Nb3Au5 (P4/mmm)

Nb3Au5 was modelled from Ti3Au5 (P4/mmm) by replacing Ti by Nb.

The geometry is from r2SCAN (VASP, 450 eV cutoff) under symmetry constraints. Values from PBEsol (VASP) and the machine-learned potential SevenNet-0 follow a separate relaxation.

Computing times, on virtual CPUs of a shared Intel Xeon server
Method | k-points | One run
r2SCAN (VASP) | 11×11×4 | not given
PBEsol (VASP) | 11×11×4 | not given
SevenNet-0 | n/a | under 1 s on 1 CPU
PBEsol+DMFT (w2dynamics) | 10×10×4 | 12 min on 8 CPUs
One run is the wall time to compute the 8-atom cell from scratch, at fixed geometry with those k-points, plus any analysis of its bands, orbitals and charges, which differs between methods. DMFT's k-points and times are for primitive cells, which can have fewer atoms, and one run covers its bands and all the iterations of its loop.

A machine-learned potential finds that this structure, once disturbed, distorts and gains at least 81 meV per atom. Optical values are for the mean permittivity over polarisations, from direct transitions, broadened by 0.1 eV or more, and lack excitons, local fields and phonons. They have a k-mesh of their own (16×16×6), which can leave them a few per cent off. Free electrons have Gaussian fillings of 0.2 eV here, and an assumed damping of 0.1 eV. In tests on known metals, the reflectance of orange or red light was typically 5 points off, but up to 30 in coloured ones such as copper and gold. In tests on known crystals, the index and extinction at 193 nm were typically 0.1 off, and at times 0.6.

Property | r2SCAN | PBEsol | SevenNet-0
Formation energy (eV/atom) | −0.065 | −0.084 | −0.138
Volume per atom (Å³) | 17.66 | 17.19 | 18.06
Reflectance at 589 nm (%) | 53.4 | 55.8 | n/a
Refractive index at 589 nm | 3.71 | 3.71 | n/a
Extinction coefficient at 193 nm | 2.26 | 2.21 | n/a
Bulk modulus (GPa) | n/a | n/a | 175

It has no band gap in r2SCAN, and the states at the Fermi level are mainly Nb d. Dynamical mean-field theory (PBEsol+DMFT in w2dynamics; U = 3 eV and J = 0.48 eV on Nb d) describes the paramagnet at 600 K. Such results depend on U and J. The paramagnet is a Fermi liquid. It has a mass enhancement of 1.2 and no large unscreened d moment.

At 0 K, SevenNet-0 finds it unstable, with imaginary vibration in a supercell of 32 atoms (down to 42i cm⁻¹).

The crystal is tetragonal (P4/mmm). Its primitive cell in JSON:
{"lattice_angstrom": [[0.0, 3.5151, 0.0], [0.0, 0.0, 3.5151], [11.4322, 0.0, 0.0]], "species": ["Nb", "Nb", "Nb", "Au", "Au", "Au", "Au", "Au"], "fractional": [[0.0, 0.0, 0.0], [0.5, 0.5, 0.3825], [0.5, 0.5, 0.6175], [0.0, 0.0, 0.5], [0.0, 0.0, 0.25], [0.0, 0.0, 0.75], [0.5, 0.5, 0.1253], [0.5, 0.5, 0.8747]]}